LiNiGe (Pnma)

The starting structure is that of MgNiGe (Pnma), with Mg replaced by Li.

Method
VASP relaxed the atoms and the lattice in PBE, with PBE PAW potentials (Li_sv, Ni_pv, Ge_d), a 520 eV cutoff, Gaussian smearing of 0.1 eV and 4×7×4 k-points along the computed cell's own vectors. The spins are collinear and spin–orbit coupling is left out, so no moment has an orbital part. An atom's moment is the part within a sphere round it, so the atoms' moments needn't add up to the cell's.

Computing times, on virtual CPUs of a shared server
Method | k-points | Work | Runs | Total CPU time
PBE (VASP) | 4×7×4 | 1 cell of 12 atoms, relaxed | 7 | 3.9 h
A total includes any relaxation, mostly from another method's geometry, and further runs for band edges, spin states, other properties or references, whose cells and meshes can differ.

The PBE formation energy is against the pure elements, each relaxed by the same method, and has no fitted corrections. In a test on known compounds, such values lay typically 0.05 eV per atom from measured enthalpies, and over 0.18 in one case of ten. It doesn't show whether the crystal is stable against other compounds.

Structure
The crystal is orthorhombic (Pnma). Its 12-atom cell in fractional coordinates:
a, b, c = 6.651, 3.907, 6.575 Å; α, β, γ = 90°, 90°, 90°
Li 0.0047 0.25 0.3288
Li 0.5047 0.25 0.1712
Li 0.9953 0.75 0.6712
Li 0.4953 0.75 0.8288
Ni 0.3665 0.25 0.5484
Ni 0.8665 0.25 0.9516
Ni 0.6335 0.75 0.4516
Ni 0.1335 0.75 0.0484
Ge 0.2109 0.25 0.8678
Ge 0.7109 0.25 0.6322
Ge 0.7891 0.75 0.1322
Ge 0.2891 0.75 0.3678

Spin moments in μB, in the same order of atoms:
PBE: 0.00 0.00 0.00 0.00 0.00 0.00 0.00 0.00 0.00 0.00 0.00 0.00

Results
Net spin moment of the 12-atom cell: PBE gives 0.00 μB
Formation energy: PBE gives −0.383 eV/atom
Volume: PBE gives 14.24 Å³ per atom

In PBE the state given has no atom with a moment of 0.1 μB or more, and no gap or one of under 0.1 eV. Its spins started with sizes of 1.5 μB on Ni. The crystal was first relaxed from a start with parallel spins, and two other patterns of signs were then tried at that geometry. Both ended with much the same moments as the first. An order that wasn't tried may lie lower. The relaxation kept the symmetry of the atoms and their starting spins. Any distortions of under 0.02 Å were then averaged out.